Relaxed structures: Li2MgZrSe4

In Li2MgZrSe4, a fraction x of the Se atoms was replaced by S. Every composition used one cell of 8 atoms with 4 of these sites, and the atoms and the lattice relaxed.

Li2MgZrSe2S2 (P2/m), relaxed in r2SCAN (GPAW):
{"group": "P2/m", "cell": {"a": 6.523, "b": 3.807, "c": 6.609, "beta": 108.9}, "sites": [["Li", "1a", 0, 0, 0], ["Li", "1e", 0.5, 0.5, 0], ["Mg", "1f", 0, 0.5, 0.5], ["S", "2m", 0.249, 0, 0.7254], ["Se", "2n", 0.2529, 0.5, 0.2459], ["Zr", "1g", 0.5, 0, 0.5]]}

Li2MgZrS4 (P2/m), relaxed in r2SCAN (GPAW):
{"group": "P2/m", "cell": {"a": 6.377, "b": 3.704, "c": 6.435, "beta": 108.96}, "sites": [["Li", "1a", 0, 0, 0], ["Li", "1e", 0.5, 0.5, 0], ["Mg", "1f", 0, 0.5, 0.5], ["S", "2m", 0.2488, 0, 0.7366], ["S", "2n", 0.2584, 0.5, 0.2577], ["Zr", "1g", 0.5, 0, 0.5]]}
